Relaxed structures: MgBi2O6

The amount of In in MgBi2O6 was varied, by putting it in place of one Mg atom in cells of 72 and 36 atoms. In each cell the atoms and the lattice relaxed.

MgBi2O6 (P42/mnm), relaxed in vdW-DF3-opt1 (Quantum ESPRESSO):
{"group": "P4_2/mnm", "cell": {"a": 4.856, "c": 9.852}, "sites": [["Bi", "4e", 0, 0, 0.3333], ["Mg", "2a", 0, 0, 0], ["O", "4f", 0.1982, 0.8018, 0.5], ["O", "8j", 0.1913, 0.8087, 0.1643]]}

MgBi2O6 (P42/mnm), relaxed in LDA (CP2K):
{"group": "P4_2/mnm", "cell": {"a": 4.817, "c": 9.841}, "sites": [["Bi", "4e", 0, 0, 0.3333], ["Mg", "2a", 0, 0, 0], ["O", "4f", 0.1977, 0.8023, 0.5], ["O", "8j", 0.1904, 0.8096, 0.1641]]}

In substituting for Mg in MgBi2O6 (P42/mnm), 12.5% In, relaxed in r2SCAN (our DFT code):
{"group": "Fmmm", "cell": {"a": 13.735, "b": 13.753, "c": 19.653}, "sites": [["Bi", "8i", 0, 0, 0.1691], ["Bi", "8i", 0, 0, 0.3338], ["Bi", "16j", 0.25, 0.25, 0.1667], ["Bi", "16m", 0, 0.2475, 0.4163], ["Bi", "16n", 0.2477, 0, 0.4156], ["In", "4a", 0, 0, 0], ["Mg", "4b", 0, 0, 0.5], ["Mg", "8c", 0, 0.25, 0.25], ["Mg", "8d", 0.25, 0, 0.25], ["Mg", "8e", 0.25, 0.25, 0], ["O", "8g", 0.1517, 0, 0.5], ["O", "8g", 0.1545, 0, 0], ["O", "16k", 0.25, 0.1519, 0.25], ["O", "16m", 0, 0.0952, 0.4176], ["O", "16m", 0, 0.0977, 0.0855], ["O", "16m", 0, 0.0986, 0.251], ["O", "16n", 0.153, 0, 0.332], ["O", "16n", 0.1537, 0, 0.167], ["O", "16o", 0.0978, 0.2482, 0], ["O", "32p", 0.0961, 0.2497, 0.3331], ["O", "32p", 0.2494, 0.1534, 0.417]]}

In substituting for Mg in MgBi2O6 (P42/mnm), 12.5% In, relaxed in PBEsol (our DFT code):
{"group": "Fmmm", "cell": {"a": 13.752, "b": 13.773, "c": 19.72}, "sites": [["Bi", "8i", 0, 0, 0.169], ["Bi", "8i", 0, 0, 0.3337], ["Bi", "16j", 0.25, 0.25, 0.1667], ["Bi", "16m", 0, 0.2474, 0.4164], ["Bi", "16n", 0.2477, 0, 0.4156], ["In", "4a", 0, 0, 0], ["Mg", "4b", 0, 0, 0.5], ["Mg", "8c", 0, 0.25, 0.25], ["Mg", "8d", 0.25, 0, 0.25], ["Mg", "8e", 0.25, 0.25, 0], ["O", "8g", 0.1515, 0, 0.5], ["O", "8g", 0.1543, 0, 0], ["O", "16k", 0.25, 0.1517, 0.25], ["O", "16m", 0, 0.0947, 0.4178], ["O", "16m", 0, 0.0975, 0.0852], ["O", "16m", 0, 0.0988, 0.2509], ["O", "16n", 0.1534, 0, 0.3317], ["O", "16n", 0.154, 0, 0.1673], ["O", "16o", 0.098, 0.2483, 0], ["O", "32p", 0.0958, 0.2497, 0.3328], ["O", "32p", 0.2493, 0.1538, 0.4173]]}

In substituting for Mg in MgBi2O6 (P42/mnm), 12.5% In, relaxed in vdW-DF3-opt1 (Quantum ESPRESSO):
{"group": "Fmmm", "cell": {"a": 13.767, "b": 13.786, "c": 19.811}, "sites": [["Bi", "8i", 0, 0, 0.1692], ["Bi", "8i", 0, 0, 0.3336], ["Bi", "16j", 0.25, 0.25, 0.1668], ["Bi", "16m", 0, 0.2475, 0.4165], ["Bi", "16n", 0.2476, 0, 0.4157], ["In", "4a", 0, 0, 0], ["Mg", "4b", 0, 0, 0.5], ["Mg", "8c", 0, 0.25, 0.25], ["Mg", "8d", 0.25, 0, 0.25], ["Mg", "8e", 0.25, 0.25, 0], ["O", "8g", 0.1508, 0, 0.5], ["O", "8g", 0.1539, 0, 0], ["O", "16k", 0.25, 0.1511, 0.25], ["O", "16m", 0, 0.0945, 0.4182], ["O", "16m", 0, 0.0973, 0.085], ["O", "16m", 0, 0.0994, 0.251], ["O", "16n", 0.1536, 0, 0.3313], ["O", "16n", 0.1543, 0, 0.1677], ["O", "16o", 0.0986, 0.2479, 0], ["O", "32p", 0.0955, 0.2497, 0.3324], ["O", "32p", 0.2493, 0.1541, 0.4177]]}

In substituting for Mg in MgBi2O6 (P42/mnm), 12.5% In, relaxed in r2SCAN+rVV10 (our DFT code):
{"group": "Fmmm", "cell": {"a": 13.678, "b": 13.694, "c": 19.63}, "sites": [["Bi", "8i", 0, 0, 0.1692], ["Bi", "8i", 0, 0, 0.3337], ["Bi", "16j", 0.25, 0.25, 0.1668], ["Bi", "16m", 0, 0.2476, 0.4164], ["Bi", "16n", 0.2476, 0, 0.4156], ["In", "4a", 0, 0, 0], ["Mg", "4b", 0, 0, 0.5], ["Mg", "8c", 0, 0.25, 0.25], ["Mg", "8d", 0.25, 0, 0.25], ["Mg", "8e", 0.25, 0.25, 0], ["O", "8g", 0.1513, 0, 0.5], ["O", "8g", 0.1544, 0, 0], ["O", "16k", 0.25, 0.1516, 0.25], ["O", "16m", 0, 0.0951, 0.4177], ["O", "16m", 0, 0.0977, 0.0855], ["O", "16m", 0, 0.0989, 0.251], ["O", "16n", 0.153, 0, 0.3318], ["O", "16n", 0.1537, 0, 0.1671], ["O", "16o", 0.0981, 0.2479, 0], ["O", "32p", 0.0961, 0.2497, 0.3329], ["O", "32p", 0.2493, 0.1535, 0.4171]]}

In substituting for Mg in MgBi2O6 (P42/mnm), 12.5% In, relaxed in HSE06 (our DFT code):
{"group": "Fmmm", "cell": {"a": 13.701, "b": 13.719, "c": 19.504}, "sites": [["Bi", "8i", 0, 0, 0.169], ["Bi", "8i", 0, 0, 0.3339], ["Bi", "16j", 0.25, 0.25, 0.1666], ["Bi", "16m", 0, 0.2476, 0.4163], ["Bi", "16n", 0.2478, 0, 0.4155], ["In", "4a", 0, 0, 0], ["Mg", "4b", 0, 0, 0.5], ["Mg", "8c", 0, 0.25, 0.25], ["Mg", "8d", 0.25, 0, 0.25], ["Mg", "8e", 0.25, 0.25, 0], ["O", "8g", 0.1528, 0, 0.5], ["O", "8g", 0.1551, 0, 0], ["O", "16k", 0.25, 0.1529, 0.25], ["O", "16m", 0, 0.0957, 0.4169], ["O", "16m", 0, 0.0975, 0.251], ["O", "16m", 0, 0.0981, 0.086], ["O", "16n", 0.1525, 0, 0.3328], ["O", "16n", 0.153, 0, 0.1662], ["O", "16o", 0.0968, 0.2484, 0], ["O", "32p", 0.0967, 0.2497, 0.3338], ["O", "32p", 0.2495, 0.1529, 0.4163]]}

In substituting for Mg in MgBi2O6 (P42/mnm), 12.5% In, relaxed in LDA (CP2K):
{"group": "Fmmm", "cell": {"a": 13.661, "b": 13.679, "c": 19.785}, "sites": [["Bi", "8i", 0, 0, 0.1691], ["Bi", "8i", 0, 0, 0.3336], ["Bi", "16j", 0.25, 0.25, 0.1668], ["Bi", "16m", 0, 0.2473, 0.4165], ["Bi", "16n", 0.2476, 0, 0.4157], ["In", "4a", 0, 0, 0], ["Mg", "4b", 0, 0, 0.5], ["Mg", "8c", 0, 0.25, 0.25], ["Mg", "8d", 0.25, 0, 0.25], ["Mg", "8e", 0.25, 0.25, 0], ["O", "8g", 0.151, 0, 0.5], ["O", "8g", 0.1542, 0, 0], ["O", "16k", 0.25, 0.1513, 0.25], ["O", "16m", 0, 0.094, 0.4183], ["O", "16m", 0, 0.0968, 0.0848], ["O", "16m", 0, 0.0992, 0.251], ["O", "16n", 0.1541, 0, 0.3313], ["O", "16n", 0.1549, 0, 0.1678], ["O", "16o", 0.0984, 0.248, 0], ["O", "32p", 0.0951, 0.2497, 0.3323], ["O", "32p", 0.2492, 0.1546, 0.4178]]}

In substituting for Mg in MgBi2O6 (P42/mnm), 25% In, relaxed in r2SCAN (our DFT code):
{"group": "Immm", "cell": {"a": 6.884, "b": 6.906, "c": 19.781}, "sites": [["Bi", "4i", 0, 0, 0.1704], ["Bi", "4i", 0, 0, 0.3347], ["Bi", "4j", 0, 0.5, 0.0838], ["Bi", "4j", 0, 0.5, 0.4144], ["In", "2a", 0, 0, 0], ["Mg", "2c", 0, 0, 0.5], ["Mg", "4j", 0, 0.5, 0.2494], ["O", "4e", 0.1915, 0.5, 0.5], ["O", "4f", 0.1947, 0.5, 0], ["O", "8l", 0, 0.1932, 0.0858], ["O", "8l", 0, 0.1934, 0.4175], ["O", "8l", 0, 0.1967, 0.2517], ["O", "8m", 0.1925, 0.5, 0.1666], ["O", "8m", 0.194, 0.5, 0.3318]]}

In substituting for Mg in MgBi2O6 (P42/mnm), 25% In, relaxed in PBEsol (our DFT code):
{"group": "Immm", "cell": {"a": 6.89, "b": 6.916, "c": 19.84}, "sites": [["Bi", "4i", 0, 0, 0.1704], ["Bi", "4i", 0, 0, 0.3347], ["Bi", "4j", 0, 0.5, 0.0837], ["Bi", "4j", 0, 0.5, 0.4144], ["In", "2a", 0, 0, 0], ["Mg", "2c", 0, 0, 0.5], ["Mg", "4j", 0, 0.5, 0.2493], ["O", "4e", 0.1917, 0.5, 0.5], ["O", "4f", 0.1953, 0.5, 0], ["O", "8l", 0, 0.1926, 0.0855], ["O", "8l", 0, 0.1927, 0.4177], ["O", "8l", 0, 0.1971, 0.2517], ["O", "8m", 0.1917, 0.5, 0.1668], ["O", "8m", 0.1932, 0.5, 0.3314]]}

In substituting for Mg in MgBi2O6 (P42/mnm), 25% In, relaxed in vdW-DF3-opt1 (Quantum ESPRESSO):
{"group": "Immm", "cell": {"a": 6.898, "b": 6.921, "c": 19.934}, "sites": [["Bi", "4i", 0, 0, 0.1705], ["Bi", "4i", 0, 0, 0.3346], ["Bi", "4j", 0, 0.5, 0.0837], ["Bi", "4j", 0, 0.5, 0.4144], ["In", "2a", 0, 0, 0], ["Mg", "2c", 0, 0, 0.5], ["Mg", "4j", 0, 0.5, 0.2493], ["O", "4e", 0.1927, 0.5, 0.5], ["O", "4f", 0.1965, 0.5, 0], ["O", "8l", 0, 0.1921, 0.4181], ["O", "8l", 0, 0.1921, 0.0853], ["O", "8l", 0, 0.1984, 0.2518], ["O", "8m", 0.1912, 0.5, 0.1673], ["O", "8m", 0.1926, 0.5, 0.331]]}

In substituting for Mg in MgBi2O6 (P42/mnm), 25% In, relaxed in r2SCAN+rVV10 (our DFT code):
{"group": "Immm", "cell": {"a": 6.856, "b": 6.877, "c": 19.758}, "sites": [["Bi", "4i", 0, 0, 0.1705], ["Bi", "4i", 0, 0, 0.3347], ["Bi", "4j", 0, 0.5, 0.0838], ["Bi", "4j", 0, 0.5, 0.4144], ["In", "2a", 0, 0, 0], ["Mg", "2c", 0, 0, 0.5], ["Mg", "4j", 0, 0.5, 0.2494], ["O", "4e", 0.1917, 0.5, 0.5], ["O", "4f", 0.1953, 0.5, 0], ["O", "8l", 0, 0.1931, 0.0858], ["O", "8l", 0, 0.1932, 0.4176], ["O", "8l", 0, 0.1974, 0.2518], ["O", "8m", 0.1924, 0.5, 0.1668], ["O", "8m", 0.1939, 0.5, 0.3316]]}

In substituting for Mg in MgBi2O6 (P42/mnm), 25% In, relaxed in LDA (CP2K):
{"group": "Immm", "cell": {"a": 6.846, "b": 6.868, "c": 19.906}, "sites": [["Bi", "4i", 0, 0, 0.1705], ["Bi", "4i", 0, 0, 0.3346], ["Bi", "4j", 0, 0.5, 0.0837], ["Bi", "4j", 0, 0.5, 0.4145], ["In", "2a", 0, 0, 0], ["Mg", "2c", 0, 0, 0.5], ["Mg", "4j", 0, 0.5, 0.2496], ["O", "4e", 0.1923, 0.5, 0.5], ["O", "4f", 0.1961, 0.5, 0], ["O", "8l", 0, 0.191, 0.4182], ["O", "8l", 0, 0.191, 0.0851], ["O", "8l", 0, 0.198, 0.2517], ["O", "8m", 0.1903, 0.5, 0.1674], ["O", "8m", 0.1915, 0.5, 0.331]]}
